Relaxed structures: La2CoVS6

In La2CoVS6, every V atom was replaced by Ti or Nb. Each began in the structure of La2CoVS6, and the atoms and the lattice relaxed within its symmetry.

La2CoVS6 (P4/mmm), spin-polarized, unstable to distortion according to a learned potential, relaxed in PBEsol (VASP):
{"group": "P4/mmm", "cell": {"a": 6.342, "c": 4.579}, "sites": [["Co", "1a", 0, 0, 0], ["La", "2e", 0, 0.5, 0.5], ["S", "1b", 0, 0, 0.5], ["S", "1d", 0.5, 0.5, 0.5], ["S", "4j", 0.2437, 0.2437, 0], ["V", "1c", 0.5, 0.5, 0]]}
